Relaxed structures: Ir8Pt

In Ir8Pt, a fraction x of the Pt atoms was replaced by Ni. Every composition used one cell of 18 atoms with 2 of these sites, and the atoms and the lattice relaxed.

Ir8Pt (C2/m), relaxed in r2SCAN:
{"group": "C2/m", "cell": {"a": 9.046, "b": 8.184, "c": 3.846, "beta": 115.16}, "sites": [["Ir", "4g", 0, 0.3361, 0], ["Ir", "4i", 0.1641, 0.5, 0.6644], ["Ir", "8j", 0.1697, 0.1697, 0.6697], ["Pt", "2a", 0, 0, 0]]}

Ir8Pt (C2/m), relaxed in PBEsol:
{"group": "C2/m", "cell": {"a": 9.011, "b": 8.151, "c": 3.832, "beta": 115.16}, "sites": [["Ir", "4g", 0, 0.3359, 0], ["Ir", "4i", 0.1643, 0.5, 0.6645], ["Ir", "8j", 0.1695, 0.1695, 0.6695], ["Pt", "2a", 0, 0, 0]]}

Ir8Pt (C2/m), relaxed in HSE06:
{"group": "C2/m", "cell": {"a": 8.996, "b": 8.143, "c": 3.827, "beta": 115.14}, "sites": [["Ir", "4g", 0, 0.3364, 0], ["Ir", "4i", 0.1639, 0.5, 0.6636], ["Ir", "8j", 0.17, 0.1698, 0.6702], ["Pt", "2a", 0, 0, 0]]}

Ir16NiPt (C2/m), relaxed in PBEsol:
{"group": "C2/m", "cell": {"a": 8.962, "b": 8.107, "c": 7.636, "beta": 115.2}, "sites": [["Ir", "4g", 0, 0.3328, 0], ["Ir", "4h", 0, 0.3361, 0.5], ["Ir", "4i", 0.1638, 0.5, 0.3317], ["Ir", "4i", 0.1676, 0.5, 0.8338], ["Ir", "8j", 0.1681, 0.1686, 0.3314], ["Ir", "8j", 0.1684, 0.1679, 0.8369], ["Ni", "2a", 0, 0, 0], ["Pt", "2c", 0, 0, 0.5]]}

Ir16NiPt (C2/m), relaxed in HSE06:
{"group": "C2/m", "cell": {"a": 8.947, "b": 8.1, "c": 7.621, "beta": 115.15}, "sites": [["Ir", "4g", 0, 0.3331, 0], ["Ir", "4h", 0, 0.3368, 0.5], ["Ir", "4i", 0.1637, 0.5, 0.3314], ["Ir", "4i", 0.1668, 0.5, 0.8335], ["Ir", "8j", 0.1685, 0.1692, 0.3316], ["Ir", "8j", 0.1692, 0.1681, 0.8373], ["Ni", "2a", 0, 0, 0], ["Pt", "2c", 0, 0, 0.5]]}

Ir8Ni (Immm), relaxed in r2SCAN:
{"group": "Immm", "cell": {"a": 3.814, "b": 8.091, "c": 8.093}, "sites": [["Ir", "4g", 0, 0.3329, 0], ["Ir", "4i", 0, 0, 0.3326], ["Ir", "8l", 0, 0.3327, 0.3327], ["Ni", "2a", 0, 0, 0]]}

Ir8Ni (Immm), relaxed in PBEsol:
{"group": "Immm", "cell": {"a": 3.801, "b": 8.06, "c": 8.062}, "sites": [["Ir", "4g", 0, 0.3328, 0], ["Ir", "4i", 0, 0, 0.3326], ["Ir", "8l", 0, 0.3328, 0.3328], ["Ni", "2a", 0, 0, 0]]}

Ir8Ni (started in Immm), relaxed in HSE06:
{"group": "C2/m", "cell": {"a": 8.9, "b": 8.055, "c": 3.792, "beta": 115.19}, "sites": [["Ir", "4g", 0, 0.3334, 0], ["Ir", "4i", 0.1669, 0.5, 0.6666], ["Ir", "8j", 0.1679, 0.1678, 0.6677], ["Ni", "2a", 0, 0, 0]]}
